Relaxed structures: CoAl

Biaxial strain was applied to CoAl in the (110) plane. Positive strain is tensile. The atoms and the rest of the lattice relaxed, so that the only stress is the imposed one.

CoAl (Pm-3m), -0.5% biaxial strain in the (110) plane, relaxed in PBE:
{"group": "Cmmm", "cell": {"a": 4.013, "b": 4.044, "c": 2.838}, "sites": [["Al", "2c", 0, 0.5, 0.5], ["Co", "2a", 0, 0, 0]]}

CoAl (Pm-3m), +0.5% biaxial strain in the (110) plane, relaxed in PBE:
{"group": "Cmmm", "cell": {"a": 4.022, "b": 4.053, "c": 2.866}, "sites": [["Al", "2c", 0, 0.5, 0.5], ["Co", "2a", 0, 0, 0]]}

CoAl (Pm-3m), +1% biaxial strain in the (110) plane, relaxed in PBE:
{"group": "Cmmm", "cell": {"a": 4.011, "b": 4.074, "c": 2.881}, "sites": [["Al", "2c", 0, 0.5, 0.5], ["Co", "2a", 0, 0, 0]]}

CoAl (Pm-3m), +1% biaxial strain in the (110) plane, other dimensions held, relaxed in PBE:
{"group": "Cmmm", "cell": {"a": 4.033, "b": 4.074, "c": 2.881}, "sites": [["Al", "2c", 0, 0.5, 0.5], ["Co", "2a", 0, 0, 0]]}
